Hexagonal BaMn9As5 from first principles

The starting structure is that of BaNi9P5 (P63/mmc), with Ni replaced by Mn, and P replaced by As.

VASP relaxed the atoms and the lattice in PBE, with PBE PAW potentials (Mn_pv, As, Ba_sv_GW), a 520 eV cutoff, Gaussian smearing of 0.1 eV and 4×4×3 k-points along the computed cell's own vectors. The spins are collinear and spin–orbit coupling is left out, so no moment has an orbital part. An atom's moment is the part within a sphere round it, so the atoms' moments needn't add up to the cell's. In a test, such moments on V to Ni lay typically 0.2 to 0.4 μB from measured ordered moments.

Computing times, on virtual CPUs of a shared server
Method | k-points | Work | Runs | Total CPU time
PBE (VASP) | 4×4×3 | 1 cell of 30 atoms, relaxed | 4 | 3.2 h
A total includes any relaxation, mostly from another method's geometry, and further runs for band edges, spin states, other properties or references, whose cells and meshes can differ.

The PBE formation energy is against the pure elements, each relaxed by the same method, and has no fitted corrections. In a test on known compounds, such values lay typically 0.05 eV per atom from measured enthalpies, and over 0.18 in one case of ten. It doesn't show whether the crystal is stable against other compounds.

The crystal is hexagonal, P63/mmc (No. 194), with a = 7.169 Å, c = 10.691 Å. These and the sites are of the conventional cell, and the computed one has 30 atoms.

Element | Site | Position | Spin moment in PBE (μB)
Mn | 12k | 0.5372, 0.0744, 0.1199 | 2.31
Mn | 6h | 0.2138, 0.4277, 1/4 | 1.62
As | 6h | 0.3091, 0.1545, 1/4 | −0.10
As | 4f | 1/3, 2/3, 0.0589 | −0.08
Ba | 2a | 0, 0, 0 | −0.02

Net spin moment of the 30-atom cell: PBE gives 37.63 μB
Formation energy: PBE gives −0.207 eV/atom
Volume: PBE gives 15.86 Å³ per atom

In PBE the state given has parallel spins, and no gap or one of under 0.1 eV. Its spins started with sizes of 4 μB on Mn. The crystal was relaxed from a start with parallel spins. No other order was tried, so the true one is left open. The relaxation kept the symmetry of the atoms and their starting spins. Any distortions of under 0.02 Å were then averaged out.